Crystal record: NbIrZn (P-62m)

The starting structure is a calculated one from the Alexandria database (agm002360672).

Method
We optimised the atoms and lattice with plane-wave r2SCAN in our DFT code, keeping the symmetry. We then ran the hybrid HSE06 (our DFT code) on the result. For comparison we relaxed it with PBEsol (our DFT code) and the machine-learned potential PET-OMat-S.

Computing times, on virtual CPUs of a shared AMD EPYC server
Method | k-points | One run
r2SCAN (our DFT code) | 5×5×11 | 82 s on 1 CPU
PBEsol (our DFT code) | 5×5×11 | 43 s on 1 CPU
MS2 (VASP) | 5×5×11 | not given
HSE06 (our DFT code) | 5×5×10 | 2.6 min on 6 CPUs
HSE12s (our DFT code) | 5×5×10 | 2.3 min on 6 CPUs
PET-OMat-S | n/a | under 1 s on 1 CPU
PBEsol+DMFT (w2dynamics) | 14×6×6 | not given
One run is the wall time to compute the 9-atom cell from scratch, at fixed geometry with those k-points, plus any analysis of its bands, orbitals and charges, which differs between methods. DMFT's k-points and times are for primitive cells, which can have fewer atoms, and one run covers its bands and all the iterations of its loop.

HSE06 tends to make a metal's bands too wide and its moments too large, so a GGA is often nearer to measurement. The density of states is a broadened average over interpolated bands, and can be 20% or more from the value at the Fermi level itself.

Structure
The crystal is hexagonal (P-62m). Its primitive cell in extended XYZ format, in Å:
9
Lattice="7.3975 0 0 -3.6987 6.4064 0 0 0 2.8929" pbc="T T T"
Zn -1.089 1.887 1.446
Zn 2.179 0 1.446
Zn 2.609 4.519 1.446
Nb -2.339 4.051 0
Nb 4.678 0 0
Nb 1.36 2.355 0
Ir 0 0 0
Ir 3.699 2.135 1.446
Ir 0 4.271 1.446

Properties
Formation energy (eV/atom): r2SCAN gives −0.472, PBEsol gives −0.412, PET-OMat-S gives −0.398
Volume per atom (Å³): r2SCAN gives 15.23, PBEsol gives 14.96, PET-OMat-S gives 15.60
Bulk modulus (GPa): PBEsol gives 227, PET-OMat-S gives 193
Density of states at E_F (states/eV per atom): r2SCAN gives 0.76, HSE06 gives 0.62, PBEsol gives 0.83
Shear modulus (GPa): PBEsol gives 80, PET-OMat-S gives 73
Debye temperature from elasticity (K): PBEsol gives 337, PET-OMat-S gives 324
Highest phonon at Γ (cm⁻¹): PBEsol gives 253, PET-OMat-S gives 237

It has no band gap in r2SCAN, and the states at the Fermi level are mainly Nb d and Ir d. It has none in HSE06 or HSE12s either. Dynamical mean-field theory (PBEsol+DMFT in w2dynamics; U = 3 eV and J = 0.48 eV on Nb d) describes the paramagnet at 600 K. Such results depend on U and J. The paramagnet is a Fermi liquid. It has a mass enhancement of 1.1 and no large unscreened d moment.

Stability
At 0 K, PBEsol in the program GPAW finds no imaginary vibration at the zone centre.